Relaxed structures: V2WFe

Films of V2WFe with (110) faces were cut to different thicknesses. Each has the bulk's composition, and bare surfaces. The in-plane lattice was held at the bulk's, and all atoms relaxed.

V2WFe (Fm-3m), relaxed in SG4 (VASP):
{"group": "Fm-3m", "cell": {"a": 5.901}, "sites": [["Fe", "4b", 0, 0, 0.5], ["V", "8c", 0.25, 0.25, 0.25], ["W", "4a", 0, 0, 0]]}

The (110) surface of V2WFe (Fm-3m), 4.2 Å film, relaxed in r2SCAN (our DFT code):
8
Lattice="4.1892 0 0 0 5.9244 0 0 0 15.0825" pbc="T T F"
W 2.095 2.962 6.471
V 0 1.428 6.599
V 0 4.496 6.599
Fe 2.095 0 6.775
Fe 0 2.962 8.307
V 2.095 1.534 8.484
V 2.095 4.39 8.484
W 0 0 8.611

The (110) surface of V2WFe (Fm-3m), 4.2 Å film, relaxed in PBEsol (our DFT code):
8
Lattice="4.1651 0 0 0 5.8903 0 0 0 15.0825" pbc="T T F"
W 2.083 2.945 6.476
V 0 1.424 6.602
V 0 4.467 6.602
Fe 2.083 0 6.774
Fe 0 2.945 8.309
V 2.083 1.521 8.48
V 2.083 4.369 8.48
W 0 0 8.606

The (110) surface of V2WFe (Fm-3m), 4.2 Å film, relaxed in r2SCAN+rVV10 (our DFT code):
8
Lattice="4.1784 0 0 0 5.9091 0 0 0 15.0825" pbc="T T F"
W 2.089 2.955 6.467
V 0 1.423 6.594
V 0 4.486 6.594
Fe 2.089 0 6.774
Fe 0 2.955 8.309
V 2.089 1.531 8.489
V 2.089 4.378 8.489
W 0 0 8.615

The (110) surface of V2WFe (Fm-3m), 6.2 Å film, spin-polarized, relaxed in r2SCAN (our DFT code) (doubtful):
12
Lattice="4.1892 0 0 0 5.9244 0 0 0 17.1651" pbc="T T F"
W 2.095 2.962 6.45
V 0 1.461 6.465
V 0 4.463 6.465
Fe 2.095 0 6.559
W 0 0 8.583
V 2.095 1.544 8.583
Fe 0 2.962 8.583
V 2.095 4.38 8.583
Fe 2.095 0 10.606
V 0 1.461 10.7
W 2.095 2.962 10.715
V 0 4.463 10.7

The (110) surface of V2WFe (Fm-3m), 6.2 Å film, spin-polarized, relaxed in PBEsol (our DFT code) (doubtful):
12
Lattice="4.1651 0 0 0 5.8903 0 0 0 17.1651" pbc="T T F"
V 0 1.456 6.532
W 2.083 2.945 6.495
V 0 4.434 6.532
Fe 2.083 0 6.648
W 0 0 8.583
V 2.083 1.528 8.583
Fe 0 2.945 8.583
V 2.083 4.362 8.583
Fe 2.083 0 10.517
V 0 1.456 10.633
V 0 4.434 10.633
W 2.083 2.945 10.67

The (110) surface of V2WFe (Fm-3m), 6.2 Å film, spin-polarized, relaxed in r2SCAN+rVV10 (our DFT code) (doubtful):
12
Lattice="4.1784 0 0 0 5.9091 0 0 0 17.1651" pbc="T T F"
V 0 1.457 6.466
W 2.089 2.955 6.452
V 0 4.452 6.466
Fe 2.089 0 6.561
W 0 0 8.583
V 2.089 1.539 8.583
Fe 0 2.955 8.583
V 2.089 4.37 8.583
Fe 2.089 0 10.604
V 0 1.457 10.699
W 2.089 2.955 10.713
V 0 4.452 10.699

The (110) surface of V2WFe (Fm-3m), 8.3 Å film, relaxed in r2SCAN (our DFT code):
16
Lattice="4.1892 0 0 0 5.9244 0 0 0 19.2476" pbc="T T F"
V 0 1.456 6.538
W 2.095 2.962 6.471
V 0 4.468 6.538
Fe 2.095 0 6.694
V 2.095 1.499 8.533
Fe 0 2.962 8.544
V 2.095 4.426 8.533
W 0 0 8.612
W 2.095 2.962 10.636
Fe 2.095 0 10.703
V 0 1.463 10.714
V 0 4.461 10.714
Fe 0 2.962 12.554
V 2.095 1.506 12.709
V 2.095 4.418 12.709
W 0 0 12.777

The (110) surface of V2WFe (Fm-3m), 8.3 Å film, relaxed in PBEsol (our DFT code):
16
Lattice="4.1651 0 0 0 5.8903 0 0 0 19.2476" pbc="T T F"
W 2.083 2.945 6.487
V 0 1.453 6.56
V 0 4.438 6.56
Fe 2.083 0 6.7
V 2.083 1.489 8.539
V 2.083 4.401 8.539
W 0 0 8.618
Fe 0 2.945 8.556
W 2.083 2.945 10.629
Fe 2.083 0 10.692
V 0 1.456 10.709
V 0 4.434 10.709
Fe 0 2.945 12.548
V 2.083 1.492 12.688
V 2.083 4.398 12.688
W 0 0 12.761

The (110) surface of V2WFe (Fm-3m), 8.3 Å film, relaxed in SG4 (VASP):
16
Lattice="4.1723 0 0 0 5.9005 0 0 0 19.2476" pbc="T T F"
W 2.086 2.95 6.481
V 0 1.454 6.552
V 0 4.446 6.552
Fe 2.086 0 6.692
V 2.086 1.493 8.537
V 2.086 4.408 8.537
W 0 0 8.615
Fe 0 2.95 8.555
W 2.086 2.95 10.633
Fe 2.086 0 10.693
V 0 1.458 10.71
V 0 4.443 10.71
Fe 0 2.95 12.556
V 2.086 1.496 12.696
V 2.086 4.404 12.696
W 0 0 12.767

The (110) surface of V2WFe (Fm-3m), 8.3 Å film, relaxed in r2SCAN+rVV10 (our DFT code):
16
Lattice="4.1784 0 0 0 5.9091 0 0 0 19.2476" pbc="T T F"
V 0 1.451 6.539
W 2.089 2.955 6.474
V 0 4.458 6.539
Fe 2.089 0 6.697
V 2.089 1.494 8.537
Fe 0 2.955 8.547
V 2.089 4.415 8.537
W 0 0 8.614
W 2.089 2.955 10.633
Fe 2.089 0 10.701
V 0 1.46 10.711
V 0 4.449 10.711
Fe 0 2.955 12.551
V 2.089 1.504 12.709
V 2.089 4.405 12.709
W 0 0 12.774

The (110) surface of V2WFe (Fm-3m), 10.4 Å film, spin-polarized, relaxed in r2SCAN (our DFT code) (doubtful):
20
Lattice="4.1892 0 0 0 5.9244 0 0 0 21.3301" pbc="T T F"
V 0 1.463 6.398
W 2.095 2.962 6.402
V 0 4.462 6.398
Fe 2.095 0 6.478
W 0 0 8.525
V 2.095 1.506 8.506
Fe 0 2.962 8.509
V 2.095 4.418 8.506
Fe 2.095 0 10.665
V 0 1.475 10.665
W 2.095 2.962 10.665
V 0 4.45 10.665
W 0 0 12.805
V 2.095 1.506 12.824
Fe 0 2.962 12.821
V 2.095 4.418 12.824
Fe 2.095 0 14.852
V 0 1.463 14.933
W 2.095 2.962 14.928
V 0 4.462 14.933

The (110) surface of V2WFe (Fm-3m), 10.4 Å film, spin-polarized, relaxed in PBEsol (our DFT code):
20
Lattice="4.1651 0 0 0 5.8903 0 0 0 21.3301" pbc="T T F"
V 0 1.462 6.545
W 2.083 2.945 6.491
V 0 4.428 6.545
Fe 2.083 0 6.658
Fe 0 2.945 8.549
W 0 0 8.596
V 2.083 1.494 8.564
V 2.083 4.396 8.564
Fe 2.083 0 10.665
V 0 1.47 10.665
W 2.083 2.945 10.665
V 0 4.421 10.665
W 0 0 12.734
V 2.083 1.494 12.766
Fe 0 2.945 12.781
V 2.083 4.396 12.766
Fe 2.083 0 14.672
V 0 1.462 14.785
W 2.083 2.945 14.839
V 0 4.428 14.785

The (110) surface of V2WFe (Fm-3m), 10.4 Å film, spin-polarized, relaxed in r2SCAN+rVV10 (our DFT code) (doubtful):
20
Lattice="4.1784 0 0 0 5.9091 0 0 0 21.3301" pbc="T T F"
V 0 1.458 6.407
W 2.089 2.955 6.411
V 0 4.451 6.407
Fe 2.089 0 6.488
W 0 0 8.532
V 2.089 1.502 8.513
Fe 0 2.955 8.516
V 2.089 4.407 8.513
Fe 2.089 0 10.665
V 0 1.471 10.665
W 2.089 2.955 10.665
V 0 4.438 10.665
W 0 0 12.798
V 2.089 1.502 12.817
Fe 0 2.955 12.815
V 2.089 4.407 12.817
Fe 2.089 0 14.842
V 0 1.458 14.923
W 2.089 2.955 14.919
V 0 4.451 14.923
